Crystal record: LaYbAl2O6 (P-3m1)

LaYbAl2O6 was modelled from YYbAl2O6 (P-3m1; itself made from YAlO3 by substitution) by replacing Y by La.

PBEsol: plane-wave DFT (VASP), gave the structure
HSE06: hybrid DFT (VASP), at the PBEsol geometry
MACE-MPA-0: machine-learned potential, relaxed for itself

Computing times, on virtual CPUs of a shared server
Method | k-points | One run
PBEsol (VASP) | 9×9×2 | 1.7 min on 1 CPU
r2SCAN (VASP) | 9×9×2 | 5.1 min on 1 CPU
HSE06 (VASP) | 5×5×1 | 8.5 min on 2 CPUs
MACE-MPA-0 | n/a | under 1 s on 1 CPU
One run is the wall time to compute the 10-atom cell from scratch, at fixed geometry with those k-points, plus any analysis of its bands, orbitals and charges, which differs between methods.

A machine-learned potential finds that this structure, once disturbed, distorts and gains at least 6 meV per atom. The HSE06 k-mesh misses a band edge, which was reached by a step of 0.08 eV along the PBEsol bands. PBEsol: The 4f electrons are frozen in the core as in Yb3+ and Lu3+, so there are no 4f levels or moments; without U the 4f levels lie too near the Fermi level. HSE06: The 4f electrons are frozen in the core as in Yb3+ and Lu3+, so there are no 4f levels or moments; an open 4f shell can settle in one of several states. PBEsol (VASP): The Yb_3 pseudopotential probably shares the error of its neighbour Lu_3, which makes bonds to O and F up to about 1% shorter than in all-electron runs with the same functional, and volumes up to 4% smaller.

The crystal is trigonal, P-3m1 (No. 164), with a = 3.531 Å, c = 11.332 Å. Its sites are O 2d (1/3, 2/3, 0.1025), 2d (1/3, 2/3, 0.4185), 2c (0, 0, 0.2625); Al 2d (1/3, 2/3, 0.2615); La 1a (0, 0, 0); Yb 1b (0, 0, 1/2).

At 0 K, MACE-MPA-0 finds it unstable, with imaginary vibration in a supercell of 40 atoms (down to 54i cm⁻¹).

Property | Method and value
Band gap (eV) | PBEsol gives 3.42, HSE06 gives 5.14
Formation energy (eV/atom) | PBEsol gives −3.280, MACE-MPA-0 gives −3.006
Volume per atom (Å³) | PBEsol gives 12.24, MACE-MPA-0 gives 12.88
Bulk modulus (GPa) | MACE-MPA-0 gives 119
Harmonic-mean electron mass (m_e) | PBEsol gives 0.387

In PBEsol the gap is indirect; the valence edge is mainly O p; the conduction edge is mainly O s and Al s.